Relaxed structures: ZnCr2S4

In ZnCr2S4, a fraction x of the Cr atoms was replaced by Al. Every composition used one cell of 14 atoms with 4 of these sites, and the atoms and the lattice relaxed.

ZnAlCrS4 (Imma), spin-polarized, relaxed in PBE:
{"group": "Imma", "cell": {"a": 7.101, "b": 7.114, "c": 10.065}, "sites": [["Al", "4c", 0.25, 0.25, 0.25], ["Cr", "4b", 0, 0, 0.5], ["S", "8h", 0, 0.0194, 0.2607], ["S", "8i", 0.2295, 0.25, 0.4901], ["Zn", "4e", 0, 0.25, 0.8739]]}

ZnAl2S4 (Fd-3m), relaxed in PBE:
{"group": "Fd-3m", "origin": 2, "cell": {"a": 10.088}, "sites": [["Al", "16d", 0, 0, 0.5], ["S", "32e", 0.0097, 0.0097, 0.7403], ["Zn", "8a", 0.125, 0.125, 0.125]]}
